Crystal record: LaRhPdSi2 (I-4m2)

The starting structure is a calculated one from the Alexandria database (agm005019281).

The geometry is from r2SCAN (our DFT code, 500 eV cutoff) under symmetry constraints. Single-point runs followed with the hybrid HSE06 (our DFT code). Values from PBEsol (our DFT code) and the machine-learned potential SevenNet-l3i5 follow a separate relaxation.

Computing times, on virtual CPUs of a shared AMD EPYC server
Method | k-points | One run
r2SCAN (our DFT code) | 10×10×10 | 62 s on 1 CPU
r2SCAN (VASP) | 10×10×10 | not given
PBEsol (our DFT code) | 10×10×10 | 33 s on 1 CPU
r2SCAN+SOC (our DFT code) | 10×10×10 | 2.4 min on 1 CPU
r2SCAN-L (VASP) | 10×10×10 | not given
MS-B86bl (VASP) | 10×10×10 | not given
HSE06 (our DFT code) | 10×10×10 | 52 s on 8 CPUs
SevenNet-l3i5 | n/a | under 1 s on 1 CPU
PBEsol+DMFT (w2dynamics) | 8×8×8 | not given
One run is the wall time to compute the 5-atom cell from scratch, at fixed geometry with those k-points, plus any analysis of its bands, orbitals and charges, which differs between methods. DMFT's k-points and times are for primitive cells, which can have fewer atoms, and one run covers its bands and all the iterations of its loop.

HSE06 tends to make a metal's bands too wide and its moments too large, so a GGA is often nearer to measurement. The density of states is a broadened average over interpolated bands, and can be 20% or more from the value at the Fermi level itself.

The crystal is tetragonal (I-4m2). Its primitive cell in extended XYZ format, in Å:
5
Lattice="0 -4.1988 0 -4.1988 0 0 2.0994 -2.0994 -5.0628" pbc="T T T"
Si -2.099 -2.099 -1.248
Si 0 -4.199 -3.815
Rh 0 -2.099 -2.531
Pd -2.099 -4.199 -2.531
La 0 0 0

At 0 K, PBEsol finds no imaginary vibration at the zone centre.

Property | r2SCAN | HSE06 | PBEsol | SevenNet-l3i5
Formation energy (eV/atom) | −0.995 | n/a | −1.002 | −0.968
Volume per atom (Å³) | 17.85 | n/a | 17.35 | 18.09
Bulk modulus (GPa) | n/a | n/a | 134 | 124
Density of states at E_F (states/eV per atom) | 0.75 | 0.56 | 0.77 | n/a
Shear modulus (GPa) | n/a | n/a | 56 | 38
Debye temperature from elasticity (K) | n/a | n/a | 348 | 291
Highest phonon at Γ (cm⁻¹) | n/a | n/a | 344 | 322

It has no band gap in r2SCAN. It has none in HSE06 either. Dynamical mean-field theory (PBEsol+DMFT in w2dynamics; U = 5.1 eV and J = 0.7 eV on Pd d; U = 4.5 eV and J = 0.67 eV on Rh d; no 4f states) describes the paramagnet at 600 K. Such results depend on U and J. The paramagnet is a Fermi liquid. It has a mass enhancement of 1.1 and no large unscreened d moment.